Relaxed structures: Cs2CdSeSO6

The S and Se atoms of Cs2CdSeSO6 were arranged in different patterns on the sites that they share. All patterns used one cell of 22 atoms with 4 of these sites, and the atoms and the lattice relaxed.

Cs2CdSeSO6 (R3m), relaxed in r2SCAN (VASP):
{"group": "R3m", "cell": {"a": 5.76, "c": 21.031}, "sites": [["Cd", "3a", 0, 0, 0.9997], ["Cs", "3a", 0, 0, 0.2048], ["Cs", "3a", 0, 0, 0.8002], ["O", "9b", 0.0245, 0.5122, 0.2625], ["O", "9b", 0.1916, 0.3833, 0.0682], ["S", "3a", 0, 0, 0.3723], ["Se", "3a", 0, 0, 0.6309]]}

Cs2CdSeSO6 (R-3m), R-3m order with 100% unlike pairs, relaxed in r2SCAN (VASP):
{"group": "R-3m", "cell": {"a": 5.762, "c": 42.005}, "sites": [["Cd", "6c", 0, 0, 0.2496], ["Cs", "6c", 0, 0, 0.1483], ["Cs", "6c", 0, 0, 0.3503], ["O", "18h", 0.0247, 0.5123, 0.1184], ["O", "18h", 0.0499, 0.5249, 0.6182], ["S", "6c", 0, 0, 0.0632], ["Se", "6c", 0, 0, 0.4342]]}

Cs2CdSeSO6 (R-3m), R-3m order with 100% unlike pairs, relaxed in PBEsol (VASP):
{"group": "R-3m", "cell": {"a": 5.735, "c": 41.518}, "sites": [["Cd", "6c", 0, 0, 0.2504], ["Cs", "6c", 0, 0, 0.1496], ["Cs", "6c", 0, 0, 0.3518], ["O", "18h", 0.0217, 0.5109, 0.6189], ["O", "18h", 0.0474, 0.5237, 0.1188], ["S", "6c", 0, 0, 0.437], ["Se", "6c", 0, 0, 0.0656]]}

Cs2CdSeSO6 (R-3m), R-3m order with 0% unlike pairs, relaxed in r2SCAN (VASP):
{"group": "R-3m", "cell": {"a": 5.758, "c": 42.003}, "sites": [["Cd", "3a", 0, 0, 0], ["Cd", "3b", 0, 0, 0.5], ["Cs", "6c", 0, 0, 0.0995], ["Cs", "6c", 0, 0, 0.3972], ["O", "18h", 0.024, 0.512, 0.8693], ["O", "18h", 0.0499, 0.525, 0.367], ["S", "6c", 0, 0, 0.3144], ["Se", "6c", 0, 0, 0.1852]]}

Cs2CdSeSO6 (R-3m), R-3m order with 0% unlike pairs, relaxed in PBEsol (VASP):
{"group": "R-3m", "cell": {"a": 5.731, "c": 41.514}, "sites": [["Cd", "3a", 0, 0, 0], ["Cd", "3b", 0, 0, 0.5], ["Cs", "6c", 0, 0, 0.0996], ["Cs", "6c", 0, 0, 0.3972], ["O", "18h", 0.021, 0.5105, 0.8699], ["O", "18h", 0.0474, 0.5237, 0.3676], ["S", "6c", 0, 0, 0.3142], ["Se", "6c", 0, 0, 0.1854]]}
